CoAu2CuInGe (Pmmn)

This crystal was built from CoAu2CuSn2 (Immm; itself made from CuAuSn by substitution) by replacing Sn by Ge, then making a 2 + 2 superlattice of Ge and In (001) planes ({001} on the underlying tetragonal axes).

VASP relaxed the cell in PBEsol, with PBE PAW potentials (Co, Cu, Ge_d, In_d, Au), a 500 eV cutoff, Gaussian smearing of 0.1 eV. That geometry also served for MS-PBEl (VASP). A copy was also relaxed with the machine-learned potential SevenNet-0.

Computing times, on virtual CPUs of a shared Intel Xeon server
Method | k-points | One run
PBEsol (VASP) | 8×7×3 | 4.2 min on 8 CPUs
MS-PBEl (VASP) | 8×7×3 | 5.7 min on 16 CPUs
SevenNet-0 | n/a | under 1 s on 1 CPU
One run is the wall time to compute the 12-atom cell from scratch, at fixed geometry with those k-points, plus any analysis of its bands, orbitals and charges, which differs between methods.

A machine-learned potential finds that this structure, once disturbed, distorts and gains at least 13 meV per atom. MS-PBEl is a meta-GGA “made simple”, meant for molecules on metals. The density of states is a broadened average over interpolated bands, and can be 20% or more from the value at the Fermi level itself. The spins were started parallel, and another order may lie lower.

The crystal is orthorhombic (Pmmn). Its primitive cell in POSCAR format:
CoAu2CuInGe
1.0
3.6701 0 0
0 4.0833 0
0 0 12.7769
Co Cu In Ge Au
2 2 2 2 4
Direct
0 0.5 0.9812
0.5 0 0.5188
0.5 0 0.9824
0 0.5 0.5176
0.5 0.5 0.1588
0 0 0.3412
0 0 0.6345
0.5 0.5 0.8655
0.5 0.5 0.3776
0 0 0.8334
0 0 0.1224
0.5 0.5 0.6666

Property | Method and value
Formation energy (eV/atom) | PBEsol gives −0.016, SevenNet-0 gives −0.015
Spin moment per atom (μB) | PBEsol gives 0.04, MS-PBEl gives 0.25
Volume per atom (Å³) | PBEsol gives 15.96, SevenNet-0 gives 16.77
Density of states within 0.4 eV of E_F (states/eV per atom) | PBEsol gives 0.57, MS-PBEl gives 0.50

It has no band gap in PBEsol. r2SCAN in the program GPAW has no result, as it didn't converge within the allowed steps.

At 0 K, SevenNet-0 finds a vibration that is very soft or unstable.